Relaxed structures from a DFT study of vanadium (V, which isn't a vacancy) on Si's site in Si2ON2 (Cmc21)

They can include metastable forms and reference structures, such as a clean host or a free molecule. Learned potentials proposed many of the starting structures, and made any amorphous part.

A periodic cell (N32O16Si31V, charge +1), relaxed in r2SCAN:
80
Lattice="8.8846 -5.5009 0 -8.8846 -5.5009 0 0 -5.5009 -9.712" pbc="T T T"
Si -1.57 -10.181 -9.71
O -0.091 -15.306 -9.452
O -4.456 -12.559 -9.476
O 4.461 -12.579 -9.488
O -0.001 -9.843 -9.457
N -2.569 -14.428 -8.953
N -1.942 -11.689 -8.954
N 1.936 -11.69 -8.959
N 6.928 -11.685 -8.956
N -2.497 -8.94 -8.955
N 2.505 -8.949 -8.963
N 2.571 -14.397 -8.923
N -6.918 -11.701 -8.944
Si -1.566 -11.837 -7.281
Si 1.569 -11.837 -7.281
Si -2.84 -9.084 -7.276
Si 2.863 -9.089 -7.282
Si 5.994 -9.073 -7.269
Si -1.584 -6.32 -7.284
Si -5.971 -9.077 -7.232
Si 1.571 -6.329 -7.249
O -0.002 -6.644 -7.073
O 0.004 -12.186 -7.043
O -4.412 -9.427 -7.017
O 4.427 -9.413 -7.013
N -2.508 -13.064 -6.527
N 2.516 -13.064 -6.526
N -6.933 -10.314 -6.529
N -1.912 -10.32 -6.528
N 1.925 -10.32 -6.536
N 6.936 -10.312 -6.533
N -2.492 -7.568 -6.529
N 2.502 -7.57 -6.533
Si -1.564 -10.171 -4.851
Si 1.568 -10.172 -4.862
Si -6 -7.423 -4.855
Si -2.863 -7.42 -4.856
Si 2.88 -7.414 -4.862
Si 6.019 -7.42 -4.854
Si -1.575 -4.671 -4.859
Si 1.566 -4.67 -4.851
O 0.006 -9.842 -4.582
O -4.435 -7.093 -4.6
O 4.446 -7.092 -4.597
O -0.002 -4.342 -4.616
N -1.938 -11.682 -4.101
N 1.935 -11.694 -4.118
N -6.386 -8.934 -4.107
N -2.498 -8.933 -4.104
N 2.51 -8.933 -4.119
N 6.389 -8.932 -4.102
N -1.939 -6.181 -4.103
N 1.94 -6.186 -4.107
Si 2.92 -9.053 -2.467
Si -7.329 -6.379 -2.465
Si -2.884 -9.071 -2.439
Si -1.574 -6.336 -2.43
Si 1.557 -6.339 -2.438
Si 7.296 -6.324 -2.43
Si -2.844 -3.586 -2.431
Si 2.864 -3.6 -2.439
O -0.009 -12.119 -2.159
O -4.452 -9.405 -2.179
O 4.462 -9.411 -2.174
O -0.005 -6.682 -2.181
N -1.979 -10.322 -1.674
N 1.989 -10.341 -1.734
N -6.405 -7.589 -1.68
N -2.511 -7.568 -1.673
N 2.49 -7.583 -1.674
N 6.4 -7.579 -1.673
N -1.931 -4.826 -1.671
N 1.937 -4.834 -1.677
Si -2.881 -7.408 -0.002
Si 2.895 -7.376 -0.015
Si 1.561 -4.68 -0.006
Si 7.204 -4.671 -0.001
V -7.309 -4.643 -0.02
Si 2.891 -1.964 -0.022
Si -2.855 -1.937 -0.004

A periodic cell (N32O16Si31V, charge -1, atomic moments summing to 1.8 μB), relaxed in r2SCAN:
80
Lattice="8.8846 -5.5009 0 -8.8846 -5.5009 0 0 -5.5009 -9.712" pbc="T T T"
V 1.452 -15.564 -9.707
Si -1.574 -10.182 -9.704
Si 7.185 -10.115 -9.683
O -4.504 -12.508 -9.522
O 4.507 -12.449 -9.547
O 0.005 -9.875 -9.455
O -0.256 -15.026 -9.349
N -1.971 -11.694 -8.955
N 1.955 -11.709 -8.965
N 2.546 -8.988 -8.969
N 6.147 -8.941 -8.959
N 6.973 -11.671 -8.947
N -6.132 -8.875 -8.918
N -2.499 -8.926 -8.949
N 1.849 -6.318 -8.94
Si 1.584 -11.869 -7.294
Si -1.56 -11.844 -7.291
Si -5.929 -9.089 -7.272
Si -2.831 -9.077 -7.263
Si 2.843 -9.098 -7.279
Si 5.945 -9.07 -7.263
Si -1.561 -6.302 -7.273
Si 1.57 -6.345 -7.293
O 0.005 -12.207 -7.064
O -4.373 -9.429 -6.908
O 4.399 -9.413 -6.923
O -0.007 -6.608 -6.944
N -2.509 -13.062 -6.529
N 2.526 -13.084 -6.525
N -6.894 -10.333 -6.547
N -1.88 -10.318 -6.535
N 1.913 -10.345 -6.545
N 6.907 -10.3 -6.529
N -2.481 -7.556 -6.525
N 2.479 -7.593 -6.525
Si -1.542 -10.169 -4.853
Si 1.592 -10.197 -4.859
Si -6.009 -7.454 -4.862
Si -2.862 -7.42 -4.854
Si 2.881 -7.44 -4.87
Si 6.023 -7.411 -4.852
Si -1.569 -4.666 -4.864
Si 1.588 -4.7 -4.882
O 0.024 -9.843 -4.588
O -4.436 -7.12 -4.596
O 4.451 -7.084 -4.617
O 0.012 -4.367 -4.646
N 1.925 -11.734 -4.152
N -1.939 -11.671 -4.098
N -6.382 -8.965 -4.113
N 2.547 -8.955 -4.141
N -2.473 -8.928 -4.103
N 6.417 -8.917 -4.098
N -1.951 -6.17 -4.095
N 1.948 -6.206 -4.107
Si 2.894 -9.104 -2.455
Si -7.298 -6.347 -2.462
Si -2.879 -9.08 -2.437
Si 1.581 -6.363 -2.432
Si -1.572 -6.339 -2.422
Si 7.325 -6.317 -2.421
Si -2.838 -3.572 -2.426
Si 2.856 -3.604 -2.438
O 0.004 -12.157 -2.206
O -4.45 -9.416 -2.214
O 4.479 -9.381 -2.196
O 0 -6.679 -2.199
N 1.98 -10.352 -1.833
N -1.985 -10.326 -1.663
N -6.414 -7.612 -1.692
N -2.515 -7.571 -1.669
N 2.513 -7.593 -1.676
N 6.436 -7.578 -1.667
N 1.942 -4.851 -1.679
N -1.93 -4.826 -1.667
Si -2.949 -7.405 -0.003
Si 2.951 -7.407 -0.005
Si 1.585 -4.702 -0.001
Si -2.833 -1.901 -0.003
Si 2.817 -1.937 -0.009

A periodic cell (N32O16Si31V, charge -3), relaxed in r2SCAN:
80
Lattice="8.8846 -5.5009 0 -8.8846 -5.5009 0 0 -5.5009 -9.712" pbc="T T T"
Si -1.211 -15.639 -9.671
Si -2.852 -13.023 -9.685
Si 2.905 -12.924 -9.673
Si -1.611 -10.215 -9.684
Si 1.568 -10.174 -9.683
Si -2.845 -7.409 -9.68
Si 2.837 -7.373 -9.671
O 4.472 -12.52 -9.517
O -0.028 -9.888 -9.466
O -4.429 -12.686 -9.447
N -2.486 -14.516 -8.933
N 2.614 -14.368 -8.87
N -6.947 -11.686 -8.949
N -1.962 -11.727 -8.933
N 1.966 -11.67 -8.928
N 6.96 -11.73 -8.916
N -2.54 -8.972 -8.934
N 2.48 -8.941 -8.94
Si -1.563 -11.877 -7.273
Si 1.597 -11.843 -7.261
Si -5.985 -9.089 -7.257
Si 2.851 -9.057 -7.272
Si 6.016 -9.135 -7.293
Si -1.539 -6.344 -7.283
Si 1.568 -6.272 -7.343
Si -2.858 -9.103 -7.248
O 0.017 -12.168 -7.025
O 4.427 -9.394 -7.013
O -4.41 -9.409 -6.9
O 0.019 -6.642 -6.922
N -2.469 -13.123 -6.508
N 2.511 -13.073 -6.487
N -1.931 -10.363 -6.513
N 6.891 -10.372 -6.479
N -6.885 -10.326 -6.47
N 1.945 -10.323 -6.51
N -2.448 -7.61 -6.491
N 2.484 -7.556 -6.52
Si 2.865 -7.426 -4.866
Si -1.567 -10.22 -4.832
Si 1.591 -10.196 -4.827
Si -2.855 -7.472 -4.832
Si 6.022 -7.464 -4.845
Si -6.016 -7.447 -4.827
Si -1.583 -4.716 -4.833
Si 1.587 -4.695 -4.833
O 0.006 -9.889 -4.604
O -4.43 -7.152 -4.59
O 4.451 -7.12 -4.623
O -0.004 -4.394 -4.601
N -1.956 -11.724 -4.088
N 1.954 -11.714 -4.107
N -2.484 -8.978 -4.076
N 6.386 -8.969 -4.071
N -6.402 -8.946 -4.06
N 2.506 -8.928 -4.114
N -1.963 -6.215 -4.068
N 1.975 -6.189 -4.062
Si -2.837 -9.15 -2.381
Si 2.819 -9.11 -2.416
Si -1.597 -6.366 -2.397
Si 7.327 -6.366 -2.399
Si -7.328 -6.338 -2.401
Si 1.586 -6.336 -2.396
Si -2.894 -3.603 -2.397
Si 2.878 -3.575 -2.389
O -0.001 -1.317 -2.305
O -4.436 -9.44 -2.188
O 4.415 -9.412 -2.189
O -0.004 -6.578 -2.225
N 1.855 -10.323 -1.804
N -1.928 -10.386 -1.657
N -6.37 -7.573 -1.654
N -2.524 -7.603 -1.669
N 2.495 -7.579 -1.645
N 6.402 -7.618 -1.646
N -1.995 -4.861 -1.64
N 1.95 -4.823 -1.642
O -0.202 -8.622 -0.425
V 1.047 -9.752 -0.053

A periodic cell (N32O16Si31V, charge -3, atomic moments summing to 1.7 μB), relaxed in r2SCAN:
80
Lattice="8.8846 -5.5009 0 -8.8846 -5.5009 0 0 -5.5009 -9.712" pbc="T T T"
Si -2.92 -12.956 -9.701
Si 2.909 -12.92 -9.688
Si -1.597 -10.197 -9.704
Si 1.584 -10.175 -9.695
Si -2.868 -7.421 -9.7
Si 7.325 -10.173 -9.643
O -4.461 -12.58 -9.461
O 4.483 -12.477 -9.481
O -0.021 -9.877 -9.478
O -0.105 -15.246 -9.212
N 2.646 -14.389 -8.951
N -1.949 -11.721 -8.957
N 6.262 -8.976 -8.953
N 1.956 -11.673 -8.928
N 6.96 -11.722 -8.924
N -2.53 -8.957 -8.944
N 2.513 -8.964 -8.941
N 1.892 -6.276 -8.919
Si -1.551 -11.851 -7.287
Si -6.019 -9.075 -7.32
Si -2.89 -9.105 -7.261
Si 2.833 -9.064 -7.252
Si 5.979 -9.092 -7.269
Si -1.557 -6.341 -7.257
Si 1.559 -6.293 -7.316
Si 1.611 -11.809 -7.242
O 0.018 -12.138 -7.037
O 4.419 -9.363 -6.974
O -4.441 -9.413 -6.942
O -0.008 -6.628 -6.919
N -2.453 -13.098 -6.518
N 2.504 -13.074 -6.498
N -1.953 -10.352 -6.526
N -6.946 -10.3 -6.523
N 1.977 -10.325 -6.46
N 6.883 -10.344 -6.503
N -2.473 -7.602 -6.509
N 2.496 -7.529 -6.542
Si -1.508 -10.191 -4.861
Si 2.922 -7.359 -4.909
Si 6.037 -7.402 -4.851
Si 1.566 -4.674 -4.869
Si -6.012 -7.453 -4.826
Si -2.847 -7.467 -4.838
Si -1.6 -4.679 -4.841
Si 1.653 -10.165 -4.696
O 0.045 -9.82 -4.726
O 4.492 -6.941 -4.674
O -4.414 -7.184 -4.595
O -0.024 -4.356 -4.61
N 2.706 -8.872 -4.219
N -1.892 -11.693 -4.09
N -6.374 -8.978 -4.099
N -2.429 -8.96 -4.08
N 6.35 -8.934 -4.088
N -1.961 -6.194 -4.082
N 1.938 -6.179 -4.104
N 2.023 -11.72 -4.048
Si 2.784 -8.994 -2.484
N 1.368 -9.918 -2.377
Si -2.829 -9.151 -2.413
Si -1.59 -6.355 -2.409
Si 7.38 -6.382 -2.406
Si 1.58 -6.312 -2.425
Si -2.939 -3.594 -2.411
Si 2.901 -3.621 -2.427
Si -7.264 -6.244 -2.29
O -4.401 -9.529 -2.245
O 4.376 -9.405 -2.174
O -0.008 -6.633 -2.185
O 0.023 -1.33 -2.244
N -6.308 -7.652 -1.687
N -2.498 -7.618 -1.66
N 6.384 -7.599 -1.663
N 2.58 -7.463 -1.682
N -2.002 -4.849 -1.661
N 1.92 -4.814 -1.666
N -1.9 -10.372 -1.634
V 1.54 -10.186 -0.467
Si 2.816 -1.887 -0.011

A periodic cell (N32O16Si31V, charge -3, atomic moments summing to 3 μB), relaxed in r2SCAN:
80
Lattice="8.8846 -5.5009 0 -8.8846 -5.5009 0 0 -5.5009 -9.712" pbc="T T T"
Si -2.912 -12.955 -9.695
Si 2.931 -12.977 -9.686
Si -1.58 -10.174 -9.688
Si 1.597 -10.229 -9.684
Si 2.83 -7.444 -9.684
Si -2.831 -7.345 -9.692
V 1.053 -15.559 -9.633
O -0.342 -14.232 -9.649
O -4.472 -12.566 -9.505
O 4.489 -12.455 -9.543
O 0.009 -9.89 -9.443
N 6.175 -8.993 -8.955
N -1.99 -11.681 -8.941
N 1.951 -11.736 -8.941
N 6.972 -11.627 -8.929
N 2.566 -9.024 -8.946
N -6.142 -8.931 -8.93
N -2.492 -8.903 -8.944
N 1.88 -6.357 -8.909
Si 1.58 -11.892 -7.277
Si -1.572 -11.844 -7.286
Si -5.952 -9.12 -7.309
Si -2.843 -9.061 -7.263
Si 2.846 -9.111 -7.254
Si 5.956 -9.092 -7.282
Si -1.543 -6.29 -7.284
Si 1.572 -6.343 -7.301
O -0.007 -12.181 -7.027
O -4.378 -9.404 -6.894
O 4.409 -9.412 -6.893
O -0.003 -6.618 -6.888
N -2.51 -13.073 -6.526
N 2.491 -13.123 -6.507
N -6.85 -10.369 -6.498
N 1.933 -10.373 -6.516
N -1.898 -10.314 -6.532
N 6.916 -10.3 -6.507
N 2.455 -7.622 -6.49
N -2.471 -7.549 -6.517
Si -6.022 -7.479 -4.851
Si -2.862 -7.42 -4.854
Si 1.609 -4.726 -4.859
Si -1.553 -10.176 -4.85
Si 1.6 -10.226 -4.826
Si 2.866 -7.473 -4.844
Si 6.02 -7.423 -4.849
Si -1.562 -4.671 -4.849
O 0.021 -9.874 -4.596
O -4.442 -7.138 -4.611
O 4.445 -7.122 -4.612
O 0.024 -4.393 -4.63
N 1.939 -11.755 -4.122
N -1.967 -11.67 -4.098
N -6.383 -8.982 -4.082
N 2.532 -8.978 -4.098
N -2.47 -8.924 -4.103
N 6.434 -8.916 -4.078
N -1.968 -6.167 -4.079
N 1.959 -6.224 -4.075
Si -2.863 -9.089 -2.424
Si 2.86 -9.147 -2.39
Si 1.592 -6.381 -2.403
Si -7.302 -6.346 -2.411
Si -1.581 -6.336 -2.405
Si 7.336 -6.311 -2.413
Si -2.847 -3.557 -2.403
Si 2.859 -3.61 -2.408
O 0 -12.253 -2.304
O -4.441 -9.425 -2.216
O 4.475 -9.386 -2.198
O -0.003 -6.648 -2.215
N 1.953 -10.376 -1.775
N -1.944 -10.314 -1.688
N -6.409 -7.629 -1.66
N -2.531 -7.563 -1.673
N 2.523 -7.599 -1.665
N 6.427 -7.562 -1.653
N 1.951 -4.864 -1.652
N -1.932 -4.815 -1.654
Si -1.408 -10.004 -0.01

A periodic cell (N32O16Si31V, charge -2, atomic moments summing to 1 μB), relaxed in r2SCAN:
80
Lattice="8.8846 -5.5009 0 -8.8846 -5.5009 0 0 -5.5009 -9.712" pbc="T T T"
Si -1.313 -15.572 -9.69
Si -2.867 -12.977 -9.679
Si 2.886 -12.932 -9.679
Si -1.594 -10.194 -9.684
Si 1.576 -10.179 -9.692
Si -2.846 -7.396 -9.678
Si 2.835 -7.388 -9.68
O 4.459 -12.57 -9.49
O -0.011 -9.873 -9.471
O -4.442 -12.654 -9.439
N -6.979 -11.711 -8.95
N -2.495 -14.472 -8.913
N 2.541 -14.378 -8.87
N -1.96 -11.702 -8.928
N 1.957 -11.678 -8.935
N 6.943 -11.679 -8.924
N -2.508 -8.945 -8.929
N 2.495 -8.948 -8.945
Si -1.566 -11.86 -7.266
Si 1.591 -11.849 -7.266
Si -5.995 -9.097 -7.254
Si -2.857 -9.094 -7.253
Si 2.858 -9.075 -7.275
Si 6.01 -9.114 -7.27
Si -1.56 -6.336 -7.28
Si 1.568 -6.314 -7.324
O 0.012 -12.174 -7.024
O -4.419 -9.421 -6.955
O 4.43 -9.404 -7.002
O 0.003 -6.643 -6.956
N -2.48 -13.102 -6.5
N 2.514 -13.079 -6.495
N -6.922 -10.331 -6.494
N -1.932 -10.347 -6.505
N 1.945 -10.332 -6.516
N 6.916 -10.348 -6.484
N -2.47 -7.594 -6.494
N 2.489 -7.571 -6.519
Si 2.87 -7.432 -4.861
Si -1.562 -10.204 -4.828
Si 1.59 -10.2 -4.837
Si -6.008 -7.455 -4.835
Si -2.855 -7.456 -4.827
Si 6.022 -7.448 -4.834
Si -1.578 -4.701 -4.826
Si 1.58 -4.7 -4.837
O 0.012 -9.881 -4.598
O -4.431 -7.142 -4.584
O 4.449 -7.11 -4.611
O 0 -4.379 -4.587
N -1.946 -11.71 -4.079
N 1.945 -11.726 -4.117
N -6.384 -8.96 -4.074
N -2.476 -8.961 -4.071
N 6.388 -8.955 -4.068
N 2.515 -8.941 -4.117
N -1.959 -6.203 -4.066
N 1.962 -6.2 -4.073
Si -2.835 -9.131 -2.383
Si 2.842 -9.108 -2.428
Si -7.309 -6.366 -2.426
Si -1.591 -6.355 -2.393
Si 7.324 -6.36 -2.396
Si 1.581 -6.345 -2.402
Si -2.884 -3.595 -2.394
Si 2.892 -3.596 -2.4
O -4.423 -9.451 -2.184
O 4.427 -9.413 -2.181
O -8.879 -6.77 -2.237
O -0.004 -6.6 -2.203
N 1.899 -10.349 -1.802
N -6.362 -7.59 -1.664
N -2.521 -7.592 -1.656
N 2.492 -7.593 -1.65
N 1.959 -4.836 -1.65
N -1.928 -10.377 -1.649
N 6.398 -7.602 -1.642
N -1.979 -4.848 -1.639
O -0.209 -8.775 -0.418
V 1.151 -9.876 -0.083

A periodic cell (N32O16Si31V, charge -2, atomic moments summing to 2.4 μB), relaxed in r2SCAN:
80
Lattice="8.8846 -5.5009 0 -8.8846 -5.5009 0 0 -5.5009 -9.712" pbc="T T T"
Si 2.946 -12.955 -9.694
Si -2.962 -12.919 -9.697
Si -1.572 -10.169 -9.689
Si 1.599 -10.226 -9.697
Si 7.348 -10.063 -9.673
Si -2.82 -7.357 -9.694
Si 2.801 -7.446 -9.7
O -4.517 -12.51 -9.503
O 4.505 -12.456 -9.528
O 0.015 -9.888 -9.449
O -0.304 -14.642 -9.2
N 1.953 -11.732 -8.954
N 2.566 -9.017 -8.96
N 6.113 -8.967 -8.973
N -1.991 -11.68 -8.945
N 6.996 -11.631 -8.922
N -6.151 -8.91 -8.924
N -2.474 -8.895 -8.937
N 1.808 -6.368 -8.924
Si 1.58 -11.891 -7.286
Si -1.569 -11.837 -7.285
Si -5.941 -9.108 -7.3
Si -2.836 -9.06 -7.259
Si 2.846 -9.117 -7.268
Si 5.943 -9.073 -7.279
Si 1.568 -6.363 -7.286
Si -1.555 -6.284 -7.254
O -0.005 -12.182 -7.039
O -4.374 -9.418 -6.912
O 4.402 -9.413 -6.898
O -0.009 -6.596 -6.893
N -2.518 -13.058 -6.528
N 2.504 -13.117 -6.516
N -6.873 -10.361 -6.531
N 1.929 -10.37 -6.532
N -1.889 -10.306 -6.529
N 6.906 -10.285 -6.509
N 2.462 -7.62 -6.507
N -2.479 -7.543 -6.512
Si -6.01 -7.479 -4.862
Si 2.868 -7.464 -4.857
Si 1.599 -4.718 -4.875
Si -1.545 -10.163 -4.848
Si 1.602 -10.225 -4.844
Si -2.857 -7.41 -4.842
Si 6.014 -7.404 -4.849
Si -1.565 -4.651 -4.849
O 0.028 -9.872 -4.594
O -4.436 -7.136 -4.601
O 4.439 -7.101 -4.616
O 0.021 -4.373 -4.637
N 1.941 -11.759 -4.148
N -1.979 -11.649 -4.09
N -6.368 -8.989 -4.099
N 2.543 -8.974 -4.124
N -2.451 -8.908 -4.089
N 6.429 -8.897 -4.079
N -1.963 -6.151 -4.078
N 1.943 -6.224 -4.094
Si -7.309 -6.366 -2.453
Si -2.854 -9.074 -2.416
Si 2.874 -9.129 -2.428
Si 1.588 -6.377 -2.416
Si -1.579 -6.322 -2.405
Si 7.341 -6.305 -2.418
Si 2.871 -3.615 -2.422
Si -2.844 -3.547 -2.405
O -0.002 -12.264 -2.325
O -4.427 -9.427 -2.21
O 4.476 -9.383 -2.193
O -0.005 -6.662 -2.193
N 1.941 -10.371 -1.844
N -1.909 -10.294 -1.663
N -6.411 -7.628 -1.677
N -2.525 -7.552 -1.658
N 2.518 -7.603 -1.669
N 6.425 -7.547 -1.653
N 1.958 -4.865 -1.665
N -1.928 -4.803 -1.654
V 1.236 -10.101 -0.009

A periodic cell (N32O16Si31V, atomic moments summing to 0.9 μB), relaxed in r2SCAN:
80
Lattice="8.8846 -5.5009 0 -8.8846 -5.5009 0 0 -5.5009 -9.712" pbc="T T T"
Si -1.571 -10.184 -9.71
Si 1.576 -10.188 -9.711
V -7.369 -10.099 -9.693
O -0.174 -15.125 -9.473
O -4.462 -12.54 -9.503
O 4.493 -12.497 -9.516
O 0.003 -9.858 -9.459
N -1.945 -11.697 -8.958
N 1.953 -11.695 -8.958
N 6.966 -11.682 -8.959
N 2.524 -8.959 -8.962
N -2.501 -8.936 -8.954
N 6.241 -8.941 -8.958
N 2.676 -14.378 -8.91
N -6.944 -11.748 -8.937
Si -1.56 -11.844 -7.288
Si 1.578 -11.848 -7.285
Si -2.839 -9.082 -7.272
Si 2.854 -9.09 -7.277
Si 5.972 -9.077 -7.269
Si -1.569 -6.316 -7.283
Si 1.574 -6.336 -7.27
Si -5.952 -9.074 -7.241
O 0.008 -12.198 -7.052
O -4.395 -9.426 -6.953
O 4.415 -9.415 -6.968
O -0.001 -6.632 -7.012
N -2.507 -13.069 -6.532
N 2.521 -13.067 -6.517
N -6.921 -10.318 -6.535
N -1.899 -10.323 -6.536
N 1.918 -10.328 -6.536
N 6.927 -10.311 -6.535
N -2.487 -7.563 -6.53
N 2.492 -7.578 -6.525
Si -1.558 -10.177 -4.856
Si 1.575 -10.182 -4.857
Si -6.006 -7.432 -4.85
Si -2.864 -7.423 -4.858
Si 2.878 -7.427 -4.861
Si 6.017 -7.423 -4.857
Si -1.574 -4.673 -4.862
Si 1.574 -4.681 -4.861
O 0.009 -9.846 -4.585
O -4.435 -7.105 -4.595
O 4.447 -7.09 -4.609
O 0.001 -4.354 -4.628
N -1.94 -11.685 -4.106
N 1.931 -11.707 -4.125
N -6.388 -8.944 -4.105
N -2.492 -8.936 -4.11
N 2.517 -8.94 -4.122
N 6.392 -8.934 -4.103
N -1.942 -6.182 -4.102
N 1.946 -6.191 -4.104
Si -7.323 -6.358 -2.454
Si -2.884 -9.081 -2.443
Si 2.887 -9.08 -2.45
Si -1.57 -6.341 -2.429
Si 1.573 -6.346 -2.43
Si 7.304 -6.333 -2.432
Si -2.857 -3.589 -2.43
Si 2.858 -3.596 -2.434
O -0.009 -12.154 -2.185
O -4.454 -9.404 -2.196
O 4.454 -9.41 -2.185
O 0.001 -6.673 -2.189
N 1.945 -10.337 -1.771
N -1.995 -10.337 -1.679
N -6.407 -7.593 -1.682
N -2.501 -7.579 -1.676
N 2.504 -7.583 -1.668
N 6.409 -7.588 -1.676
N -1.939 -4.832 -1.671
N 1.942 -4.838 -1.673
Si -2.9 -7.413 -0.008
Si 2.934 -7.39 -0.005
Si 7.196 -4.648 -0.002
Si -2.841 -1.92 -0.007
Si 2.871 -1.945 -0.015

A periodic cell (N32O16Si31V, charge -2, atomic moments summing to 2.6 μB), relaxed in r2SCAN:
80
Lattice="8.8846 -5.5009 0 -8.8846 -5.5009 0 0 -5.5009 -9.712" pbc="T T T"
V 1.302 -15.541 -9.705
Si -1.552 -10.181 -9.704
O 4.522 -12.417 -9.594
Si 7.158 -10.078 -9.626
O -4.534 -12.457 -9.547
O 0.034 -9.908 -9.455
O -0.388 -14.954 -9.068
N 1.97 -11.757 -8.99
N -1.981 -11.69 -8.96
N 2.588 -9.029 -8.993
N -6.009 -8.933 -8.975
N -2.468 -8.916 -8.951
N 6.026 -8.933 -8.973
N 1.77 -6.4 -8.974
N 6.959 -11.662 -8.938
Si 1.602 -11.905 -7.319
Si -1.548 -11.844 -7.301
Si -5.898 -9.126 -7.335
Si -2.813 -9.071 -7.265
Si 2.834 -9.11 -7.295
Si 5.92 -9.055 -7.264
Si -1.558 -6.279 -7.273
Si 1.558 -6.348 -7.34
O 0.014 -12.208 -7.082
O -4.341 -9.432 -6.891
O 4.385 -9.392 -6.881
O -0.014 -6.563 -6.906
N 2.529 -13.129 -6.554
N -6.834 -10.369 -6.564
N 1.929 -10.379 -6.567
N -2.5 -13.051 -6.533
N -1.855 -10.313 -6.54
N 6.873 -10.29 -6.524
N -2.459 -7.553 -6.525
N 2.447 -7.615 -6.542
Si -1.517 -10.162 -4.858
Si 1.623 -10.23 -4.873
Si -6 -7.491 -4.893
Si 2.883 -7.467 -4.898
Si -2.845 -7.416 -4.858
Si 6.037 -7.396 -4.853
Si -1.552 -4.657 -4.878
Si 1.619 -4.731 -4.915
O 0.037 -4.385 -4.693
O 0.053 -9.862 -4.605
O -4.425 -7.145 -4.62
O 4.457 -7.097 -4.645
N 1.936 -11.774 -4.183
N 2.578 -8.983 -4.166
N -1.945 -11.646 -4.087
N -6.359 -9 -4.131
N -2.429 -8.913 -4.095
N 6.472 -8.89 -4.099
N -1.951 -6.155 -4.095
N 1.955 -6.233 -4.126
Si 2.928 -9.137 -2.468
Si -7.253 -6.349 -2.473
Si 2.876 -3.629 -2.456
Si -2.852 -9.075 -2.429
Si 1.603 -6.392 -2.45
Si -1.56 -6.333 -2.425
Si 7.362 -6.295 -2.411
Si -2.791 -3.551 -2.431
O 0.035 -12.155 -2.249
O -4.421 -9.437 -2.238
O 4.531 -9.354 -2.231
O 0.011 -6.693 -2.215
N 2.059 -10.387 -1.862
N -6.403 -7.649 -1.714
N -2.519 -7.554 -1.669
N 2.542 -7.611 -1.708
N 6.479 -7.564 -1.663
N 1.962 -4.878 -1.696
N -1.894 -4.814 -1.671
N -1.936 -10.299 -1.635
Si 2.982 -7.466 -0.027
Si -2.99 -7.386 -0.007
Si 1.618 -4.741 -0.013
Si -2.824 -1.892 -0.006
Si 2.794 -1.946 -0.024
